Relaxed structures: MnPd

The crystal structure of MnPd was changed from CsCl type to CuPt type or P-6m2. The composition was held, and the atoms and the lattice relaxed within each structure's symmetry.

MnPd (R-3m), spin-polarized, not the ground state, relaxed in PBEsol (GPAW):
{"group": "R-3m", "cell": {"a": 2.808, "c": 12.667}, "sites": [["Mn", "3a", 0, 0, 0], ["Pd", "3b", 0, 0, 0.5]]}

MnPd (P-6m2), spin-polarized, not the ground state, relaxed in PBEsol (GPAW):
{"group": "P-6m2", "cell": {"a": 2.811, "c": 4.244}, "sites": [["Mn", "1f", "2/3", "1/3", 0.5], ["Pd", "1c", "1/3", "2/3", 0]]}
